Relaxed structures: LaRh3B

In LaRh3B, every Rh atom was replaced by Cu, Pt or Au. Each began in the structure of LaRh3B, and the atoms and the lattice relaxed within its symmetry.

LaRh3B (Pm-3m), relaxed in BLYP (VASP):
{"group": "Pm-3m", "cell": {"a": 4.358}, "sites": [["B", "1b", 0.5, 0.5, 0.5], ["La", "1a", 0, 0, 0], ["Rh", "3c", 0, 0.5, 0.5]]}

LaRh3B (Pm-3m), relaxed in HSE06 (our DFT code):
{"group": "Pm-3m", "cell": {"a": 4.239}, "sites": [["B", "1b", 0.5, 0.5, 0.5], ["La", "1a", 0, 0, 0], ["Rh", "3c", 0, 0.5, 0.5]]}

LaCu3B (Pm-3m), unstable to distortion according to a learned potential, relaxed in PBEsol (our DFT code):
{"group": "Pm-3m", "cell": {"a": 4.198}, "sites": [["B", "1b", 0.5, 0.5, 0.5], ["Cu", "3c", 0, 0.5, 0.5], ["La", "1a", 0, 0, 0]]}

LaCu3B (Pm-3m), unstable to distortion according to a learned potential, relaxed in BLYP (VASP):
{"group": "Pm-3m", "cell": {"a": 4.346}, "sites": [["B", "1b", 0.5, 0.5, 0.5], ["Cu", "3c", 0, 0.5, 0.5], ["La", "1a", 0, 0, 0]]}

LaCu3B (Pm-3m), unstable to distortion according to a learned potential, relaxed in HSE06 (our DFT code):
{"group": "Pm-3m", "cell": {"a": 4.262}, "sites": [["B", "1b", 0.5, 0.5, 0.5], ["Cu", "3c", 0, 0.5, 0.5], ["La", "1a", 0, 0, 0]]}

LaPt3B (Pm-3m), unstable to distortion according to a learned potential, relaxed in r2SCAN (our DFT code):
{"group": "Pm-3m", "cell": {"a": 4.407}, "sites": [["B", "1b", 0.5, 0.5, 0.5], ["La", "1a", 0, 0, 0], ["Pt", "3c", 0, 0.5, 0.5]]}

LaPt3B (Pm-3m), unstable to distortion according to a learned potential, relaxed in PBEsol (our DFT code):
{"group": "Pm-3m", "cell": {"a": 4.369}, "sites": [["B", "1b", 0.5, 0.5, 0.5], ["La", "1a", 0, 0, 0], ["Pt", "3c", 0, 0.5, 0.5]]}

LaPt3B (Pm-3m), unstable to distortion according to a learned potential, relaxed in BLYP (VASP):
{"group": "Pm-3m", "cell": {"a": 4.517}, "sites": [["B", "1b", 0.5, 0.5, 0.5], ["La", "1a", 0, 0, 0], ["Pt", "3c", 0, 0.5, 0.5]]}

LaPt3B (Pm-3m), unstable to distortion according to a learned potential, relaxed in HSE06 (our DFT code):
{"group": "Pm-3m", "cell": {"a": 4.397}, "sites": [["B", "1b", 0.5, 0.5, 0.5], ["La", "1a", 0, 0, 0], ["Pt", "3c", 0, 0.5, 0.5]]}

LaAu3B (Pm-3m), unstable to distortion according to a learned potential, relaxed in PBEsol (our DFT code):
{"group": "Pm-3m", "cell": {"a": 4.528}, "sites": [["Au", "3c", 0, 0.5, 0.5], ["B", "1b", 0.5, 0.5, 0.5], ["La", "1a", 0, 0, 0]]}

LaAu3B (Pm-3m), unstable to distortion according to a learned potential, relaxed in BLYP (VASP):
{"group": "Pm-3m", "cell": {"a": 4.699}, "sites": [["Au", "3c", 0, 0.5, 0.5], ["B", "1b", 0.5, 0.5, 0.5], ["La", "1a", 0, 0, 0]]}

LaAu3B (Pm-3m), unstable to distortion according to a learned potential, relaxed in HSE06 (our DFT code):
{"group": "Pm-3m", "cell": {"a": 4.57}, "sites": [["Au", "3c", 0, 0.5, 0.5], ["B", "1b", 0.5, 0.5, 0.5], ["La", "1a", 0, 0, 0]]}

LaCu3B (Pm-3m), held on the lattice of LaRh3B, relaxed in r2SCAN (our DFT code):
{"group": "Pm-3m", "cell": {"a": 4.258}, "sites": [["B", "1b", 0.5, 0.5, 0.5], ["Cu", "3c", 0, 0.5, 0.5], ["La", "1a", 0, 0, 0]]}

LaCu3B (Pm-3m), held on the lattice of LaRh3B, relaxed in PBEsol (our DFT code):
{"group": "Pm-3m", "cell": {"a": 4.223}, "sites": [["B", "1b", 0.5, 0.5, 0.5], ["Cu", "3c", 0, 0.5, 0.5], ["La", "1a", 0, 0, 0]]}

LaCu3B (Pm-3m), held on the lattice of LaRh3B, relaxed in BLYP (VASP):
{"group": "Pm-3m", "cell": {"a": 4.358}, "sites": [["B", "1b", 0.5, 0.5, 0.5], ["Cu", "3c", 0, 0.5, 0.5], ["La", "1a", 0, 0, 0]]}

LaCu3B (Pm-3m), held on the lattice of LaRh3B, relaxed in HSE06 (our DFT code):
{"group": "Pm-3m", "cell": {"a": 4.239}, "sites": [["B", "1b", 0.5, 0.5, 0.5], ["Cu", "3c", 0, 0.5, 0.5], ["La", "1a", 0, 0, 0]]}
